Relaxed structures: Hf3N4

One point defect at a time was put into Hf3N4: N vacancy; N interstitial; H interstitial. The perfect cell has 28 atoms. Its lattice was held, and the atoms relaxed.

A neutral N vacancy in Hf3N4 (I-43d), 28-atom cell, relaxed in PBEsol (VASP):
{"group": "R3", "cell": {"a": 9.377, "c": 11.485}, "sites": [["Hf", "9b", 0.162, 0.7096, 0.4539], ["Hf", "9b", 0.1636, 0.4546, 0.7115], ["Hf", "9b", 0.1655, 0.4586, 0.2077], ["Hf", "9b", 0.1665, 0.7092, 0.9576], ["N", "3a", 0, 0, 0.1786], ["N", "3a", 0, 0, 0.432], ["N", "3a", 0, 0, 0.6853], ["N", "9b", 0.0464, 0.5943, 0.2729], ["N", "9b", 0.048, 0.5942, 0.7728], ["N", "9b", 0.0494, 0.452, 0.0222], ["N", "9b", 0.0594, 0.4609, 0.5261]]}

A neutral N interstitial in Hf3N4 (I-43d), 28-atom cell, spin-polarized, relaxed in PBEsol (VASP):
{"group": "R3", "cell": {"a": 9.377, "c": 11.485}, "sites": [["Hf", "9b", 0.0405, 0.2052, 0.9565], ["Hf", "9b", 0.0432, 0.8346, 0.2055], ["Hf", "9b", 0.0433, 0.2193, 0.4477], ["Hf", "9b", 0.0447, 0.8286, 0.7144], ["N", "3a", 0, 0, 0.0683], ["N", "3a", 0, 0, 0.3076], ["N", "3a", 0, 0, 0.5166], ["N", "3a", 0, 0, 0.6301], ["N", "3a", 0, 0, 0.832], ["N", "9b", 0.1182, 0.7416, 0.5579], ["N", "9b", 0.1189, 0.3797, 0.3037], ["N", "9b", 0.1196, 0.742, 0.0551], ["N", "9b", 0.1208, 0.3826, 0.8076]]}

A neutral H interstitial in Hf3N4 (I-43d), 28-atom cell, relaxed in r2SCAN (VASP):
29
Lattice="0 0 6.6842 -6.6842 0 0 0 -6.6842 0" pbc="T T T"
H -4.763 -2.969 0.118
N -3.733 -2.945 0.395
N -2.895 -0.464 0.431
Hf -3.323 -5.07 0.851
N -5.447 -5.459 1.228
N -1.226 -4.596 1.23
Hf -0.826 -0.03 1.664
Hf -5.953 -3.385 1.77
N -1.23 -2.141 2.094
N -5.439 -1.269 2.078
Hf -3.331 -1.674 2.478
N -2.893 -6.272 2.894
N -3.765 -3.809 2.868
Hf -5.011 -5.914 3.336
Hf -1.67 -4.22 3.344
N -0.433 -6.28 3.761
N -6.254 -3.81 3.815
Hf -6.682 -1.676 4.198
N -2.103 -2.138 4.563
N -4.567 -1.257 4.57
Hf -4.116 -3.383 4.889
Hf -2.499 -0.026 5.007
N -4.567 -5.466 5.438
N -2.095 -4.601 5.442
Hf -6.671 -5.02 5.841
N -0.439 -0.454 6.226
N -6.21 -2.917 6.282
Hf -1.645 -2.534 6.66
Hf -5.026 -0.777 6.665

A neutral H interstitial in Hf3N4 (I-43d), 28-atom cell, relaxed in PBEsol (VASP):
29
Lattice="0 0 6.6307 -6.6307 0 0 0 -6.6307 0" pbc="T T T"
H -4.831 -2.959 0.061
N -3.757 -2.878 0.425
N -2.838 -0.485 0.459
Hf -3.299 -5.019 0.834
N -5.43 -5.445 1.19
N -1.19 -4.53 1.189
Hf -0.814 -0.029 1.652
Hf -5.89 -3.356 1.756
N -1.192 -2.151 2.113
N -5.427 -1.224 2.102
Hf -3.304 -1.662 2.464
N -2.839 -6.195 2.846
N -3.759 -3.811 2.818
Hf -4.965 -5.852 3.309
Hf -1.649 -4.187 3.313
N -0.455 -6.198 3.767
N -6.168 -3.811 3.807
Hf -6.62 -1.664 4.16
N -2.105 -2.149 4.499
N -4.494 -1.218 4.507
Hf -4.062 -3.355 4.856
Hf -2.478 -0.026 4.966
N -4.494 -5.449 5.428
N -2.104 -4.532 5.431
Hf -6.615 -4.993 5.793
N -6.132 -2.871 6.198
N -0.454 -0.481 6.155
Hf -1.637 -2.517 6.616
Hf -4.97 -0.788 6.619
